Relaxed structures: InGa2Al4P7

One point defect at a time was put into InGa2Al4P7: Ga-on-P antisite (site 2 of 7); P vacancy (site 3 of 7). The perfect cell has 28 atoms. Its lattice was held, and the atoms relaxed.

InGa2Al4P7 (Imm2), relaxed in r2SCAN+rVV10:
{"group": "Imm2", "cell": {"a": 3.899, "b": 3.902, "c": 38.667}, "sites": [["Al", "2a", 0, 0, 0.1437], ["Al", "2a", 0, 0, 0.2832], ["Al", "2a", 0, 0, 0.5737], ["Al", "2a", 0, 0, 0.8533], ["Ga", "2a", 0, 0, 0.0039], ["Ga", "2a", 0, 0, 0.7135], ["In", "2a", 0, 0, 0.4287], ["P", "2b", 0, 0.5, 0.0388], ["P", "2b", 0, 0.5, 0.1786], ["P", "2b", 0, 0.5, 0.3182], ["P", "2b", 0, 0.5, 0.4695], ["P", "2b", 0, 0.5, 0.6087], ["P", "2b", 0, 0.5, 0.7483], ["P", "2b", 0, 0.5, 0.8877]]}

A neutral Ga-on-P antisite (site 2 of 7) in InGa2Al4P7 (Imm2), 28-atom cell, spin-polarized, relaxed in r2SCAN:
28
Lattice="3.9084 3.911 0 3.9084 -3.911 0 -1.9542 -1.9555 -19.3775" pbc="T T T"
Ga -1.927 -1.96 -19.307
Ga 1.927 -1.951 -19.307
P 1.954 -3.911 -17.971
P 1.954 0 -17.953
Al 3.897 -3.849 -16.629
Al 3.92 -0.062 -16.629
Ga 0 -1.955 -15.167
P 3.908 -1.955 -15.164
Al 2.015 -1.967 -13.696
Al 5.802 -1.944 -13.696
P 1.954 -3.911 -12.357
P 1.954 0 -12.375
Ga 0.005 -0.026 -11.02
Ga 3.904 0.026 -11.02
P 3.908 -1.955 -9.711
P 3.908 1.955 -9.662
Al 1.965 -1.958 -8.358
Al 5.851 -1.953 -8.358
P 1.954 0 -7.029
P 5.863 0 -7.02
Al 0.005 -0.004 -5.688
Al 3.904 0.004 -5.688
P 3.908 -1.955 -4.381
P 3.908 1.955 -4.372
In 1.958 -1.972 -2.808
In 5.859 -1.939 -2.808
P 1.954 0 -1.272
P 5.863 0 -1.217

A neutral Ga-on-P antisite (site 2 of 7) in InGa2Al4P7 (Imm2), 28-atom cell, spin-polarized, relaxed in PBEsol:
28
Lattice="3.9012 3.9041 0 3.9012 -3.9041 0 -1.9506 -1.952 -19.3165" pbc="T T T"
Ga -1.92 -1.953 -19.248
Ga 1.92 -1.951 -19.248
P 1.951 -3.904 -17.911
P 1.951 0 -17.908
Al 3.9 -3.842 -16.576
Al 3.903 -0.062 -16.576
Ga 0 -1.952 -15.122
P 3.901 -1.952 -15.118
Al 2.011 -1.953 -13.657
Al 5.791 -1.951 -13.657
P 1.951 -3.904 -12.325
P 1.951 0 -12.328
Ga 0.001 -0.029 -10.987
Ga 3.9 0.029 -10.987
P 3.901 -1.952 -9.689
P 3.901 1.952 -9.63
Al 1.965 -1.955 -8.331
Al 5.838 -1.949 -8.331
P 1.951 0 -7.005
P 5.852 0 -6.995
Al 0.005 -0.005 -5.665
Al 3.896 0.005 -5.665
P 3.901 -1.952 -4.36
P 3.901 1.952 -4.35
In 1.954 -1.972 -2.797
In 5.848 -1.932 -2.797
P 1.951 0 -1.274
P 5.852 0 -1.211

A neutral Ga-on-P antisite (site 2 of 7) in InGa2Al4P7 (Imm2), 28-atom cell, spin-polarized, relaxed in r2SCAN+rVV10:
28
Lattice="3.8995 3.9022 0 3.8995 -3.9022 0 -1.9497 -1.9511 -19.3335" pbc="T T T"
Ga -1.921 -1.957 -19.264
Ga 1.921 -1.945 -19.264
P 1.95 -3.902 -17.935
P 1.95 0 -17.913
Al 3.887 -3.84 -16.592
Al 3.912 -0.062 -16.592
Ga 0 -1.951 -15.135
P 3.899 -1.951 -15.13
Al 2.01 -1.963 -13.666
Al 5.789 -1.939 -13.666
P 1.95 -3.902 -12.326
P 1.95 0 -12.347
Ga 0.006 -0.027 -10.996
Ga 3.894 0.027 -10.996
P 3.899 -1.951 -9.692
P 3.899 1.951 -9.641
Al 1.962 -1.955 -8.339
Al 5.837 -1.948 -8.339
P 1.95 0 -7.013
P 5.849 0 -7.002
Al 0.005 -0.005 -5.673
Al 3.894 0.005 -5.673
P 3.899 -1.951 -4.369
P 3.899 1.951 -4.358
In 1.954 -1.969 -2.8
In 5.845 -1.933 -2.8
P 1.95 0 -1.27
P 5.849 0 -1.211

A neutral P vacancy (site 3 of 7) in InGa2Al4P7 (Imm2), 28-atom cell, relaxed in r2SCAN:
27
Lattice="3.9084 3.911 0 3.9084 -3.911 0 -1.9542 -1.9555 -19.3775" pbc="T T T"
Ga 5.724 -1.957 -19.157
Ga 1.816 -1.945 -19.156
P 1.782 -3.907 -17.79
P 1.754 0.005 -17.771
Al 3.685 -3.906 -16.369
Al 3.72 0.005 -16.437
P -0.283 -1.996 -15.021
P 3.624 -1.905 -15.021
Al 5.555 -1.991 -13.624
Al 1.646 -1.909 -13.622
P 2.069 -3.906 -12.442
Ga 0.531 0.004 -11.793
Ga 4.474 0.004 -10.712
P 4.068 -2.095 -9.887
P 0.159 -1.809 -9.887
Al 2.101 -1.946 -8.482
Al 2.101 1.954 -8.482
P 2.046 0.004 -7.1
P 5.934 0.005 -7.106
Al 0.059 0.004 -5.726
Al 3.975 0.005 -5.71
P 3.909 -1.955 -4.364
P 3.905 1.963 -4.363
In 1.936 -1.951 -2.749
In 5.842 -1.952 -2.741
P 1.837 0 -1.139
P 5.744 0.009 -1.14

A neutral P vacancy (site 3 of 7) in InGa2Al4P7 (Imm2), 28-atom cell, relaxed in PBEsol:
27
Lattice="3.9012 3.9041 0 3.9012 -3.9041 0 -1.9506 -1.952 -19.3165" pbc="T T T"
Ga 5.718 -1.955 -19.096
Ga 1.818 -1.939 -19.095
P 1.789 -3.899 -17.735
P 1.755 0.006 -17.709
Al 3.727 0.006 -16.38
Al 3.684 -3.899 -16.303
P -0.278 -1.993 -14.958
P 3.622 -1.899 -14.958
Al 5.552 -2.006 -13.559
Al 1.651 -1.887 -13.558
P 2.084 -3.899 -12.397
Ga 0.543 0.005 -11.751
Ga 4.459 0.004 -10.682
P 4.051 -2.111 -9.88
P 0.149 -1.787 -9.879
Al 2.088 -1.947 -8.472
Al 2.088 1.953 -8.47
P 2.036 0.002 -7.09
P 5.911 0.004 -7.093
Al 0.053 0.003 -5.715
Al 3.96 0.004 -5.694
P 3.895 -1.953 -4.349
P 3.889 1.96 -4.346
In 1.927 -1.947 -2.742
In 5.824 -1.948 -2.732
P 1.836 -0.001 -1.137
P 5.736 0.01 -1.138

A neutral P vacancy (site 3 of 7) in InGa2Al4P7 (Imm2), 28-atom cell, relaxed in r2SCAN+rVV10:
27
Lattice="3.8995 3.9022 0 3.8995 -3.9022 0 -1.9497 -1.9511 -19.3335" pbc="T T T"
Ga 5.713 -1.953 -19.113
Ga 1.814 -1.94 -19.112
P 1.783 -3.898 -17.75
P 1.753 0.005 -17.728
Al 3.719 0.005 -16.398
Al 3.68 -3.898 -16.326
P -0.277 -1.993 -14.981
P 3.623 -1.9 -14.981
Al 5.55 -1.994 -13.582
Al 1.651 -1.901 -13.583
P 2.071 -3.898 -12.408
Ga 0.54 0.005 -11.762
Ga 4.448 0.004 -10.699
P 4.051 -2.094 -9.874
P 0.151 -1.799 -9.874
Al 2.089 -1.944 -8.47
Al 2.089 1.953 -8.469
P 2.037 0.004 -7.09
P 5.914 0.005 -7.093
Al 0.056 0.004 -5.715
Al 3.961 0.005 -5.698
P 3.898 -1.951 -4.354
P 3.893 1.959 -4.352
In 1.931 -1.946 -2.742
In 5.827 -1.947 -2.733
P 1.833 -0.001 -1.135
P 5.731 0.009 -1.136
